Relaxed structures: CaTaSbO6

In CaTaSbO6, every Ca atom was replaced by Zn, Sr, Cd or Pb. Each began in the structure of CaTaSbO6, and the atoms and the lattice relaxed within its symmetry.

CaTaSbO6 (F-43m), unstable to distortion according to a learned potential, relaxed in LDA+U (VASP):
{"group": "F-43m", "cell": {"a": 7.784}, "sites": [["Ca", "4b", 0, 0, 0.5], ["O", "24g", 0.0001, 0.25, 0.75], ["Sb", "4d", 0.25, 0.25, 0.75], ["Ta", "4c", 0.25, 0.25, 0.25]]}

ZnTaSbO6 (F-43m), unstable to distortion according to a learned potential, relaxed in LDA+U (VASP):
{"group": "F-43m", "cell": {"a": 7.745}, "sites": [["O", "24g", 0.0003, 0.25, 0.75], ["Sb", "4d", 0.25, 0.25, 0.75], ["Ta", "4c", 0.25, 0.25, 0.25], ["Zn", "4b", 0, 0, 0.5]]}

ZnTaSbO6 (F-43m), unstable to distortion according to a learned potential, relaxed in PBE (CP2K):
{"group": "F-43m", "cell": {"a": 7.881}, "sites": [["O", "24g", 0.0023, 0.25, 0.25], ["Sb", "4d", 0.25, 0.25, 0.75], ["Ta", "4c", 0.25, 0.25, 0.25], ["Zn", "4b", 0, 0, 0.5]]}

SrTaSbO6 (F-43m), relaxed in LDA+U (VASP):
{"group": "F-43m", "cell": {"a": 7.827}, "sites": [["O", "24g", 0.0001, 0.25, 0.25], ["Sb", "4d", 0.25, 0.25, 0.75], ["Sr", "4b", 0, 0, 0.5], ["Ta", "4c", 0.25, 0.25, 0.25]]}

SrTaSbO6 (F-43m), relaxed in PBE (CP2K):
{"group": "F-43m", "cell": {"a": 7.976}, "sites": [["O", "24g", 0.0031, 0.25, 0.25], ["Sb", "4d", 0.25, 0.25, 0.75], ["Sr", "4b", 0, 0, 0.5], ["Ta", "4c", 0.25, 0.25, 0.25]]}

CdTaSbO6 (F-43m), unstable to distortion according to a learned potential, relaxed in LDA+U (VASP):
{"group": "F-43m", "cell": {"a": 7.776}, "sites": [["Cd", "4b", 0, 0, 0.5], ["O", "24g", 0.0003, 0.25, 0.75], ["Sb", "4d", 0.25, 0.25, 0.75], ["Ta", "4c", 0.25, 0.25, 0.25]]}

CdTaSbO6 (F-43m), unstable to distortion according to a learned potential, relaxed in PBE (CP2K):
{"group": "F-43m", "cell": {"a": 7.915}, "sites": [["Cd", "4b", 0, 0, 0.5], ["O", "24g", 0.0024, 0.25, 0.25], ["Sb", "4d", 0.25, 0.25, 0.75], ["Ta", "4c", 0.25, 0.25, 0.25]]}

PbTaSbO6 (F-43m), relaxed in LDA+U (VASP):
{"group": "F-43m", "cell": {"a": 7.841}, "sites": [["O", "24g", 0.0001, 0.25, 0.25], ["Pb", "4b", 0, 0, 0.5], ["Sb", "4d", 0.25, 0.25, 0.75], ["Ta", "4c", 0.25, 0.25, 0.25]]}

PbTaSbO6 (F-43m), relaxed in PBE (CP2K):
{"group": "F-43m", "cell": {"a": 8.002}, "sites": [["O", "24g", 0.0031, 0.25, 0.25], ["Pb", "4b", 0, 0, 0.5], ["Sb", "4d", 0.25, 0.25, 0.75], ["Ta", "4c", 0.25, 0.25, 0.25]]}

SrTaSbO6 (F-43m), held on the lattice of CaTaSbO6, relaxed in PBEsol (Quantum ESPRESSO):
{"group": "F-43m", "cell": {"a": 7.833}, "sites": [["O", "24g", 0.0002, 0.25, 0.25], ["Sb", "4d", 0.25, 0.25, 0.75], ["Sr", "4b", 0, 0, 0.5], ["Ta", "4c", 0.25, 0.25, 0.25]]}

SrTaSbO6 (F-43m), held on the lattice of CaTaSbO6, relaxed in LDA+U (VASP):
{"group": "F-43m", "cell": {"a": 7.784}, "sites": [["O", "24g", 0, 0.25, 0.25], ["Sb", "4d", 0.25, 0.25, 0.75], ["Sr", "4b", 0, 0, 0.5], ["Ta", "4c", 0.25, 0.25, 0.25]]}

SrTaSbO6 (F-43m), held on the lattice of CaTaSbO6, relaxed in PBE (CP2K):
{"group": "F-43m", "cell": {"a": 7.924}, "sites": [["O", "24g", 0.0028, 0.25, 0.25], ["Sb", "4d", 0.25, 0.25, 0.75], ["Sr", "4b", 0, 0, 0.5], ["Ta", "4c", 0.25, 0.25, 0.25]]}
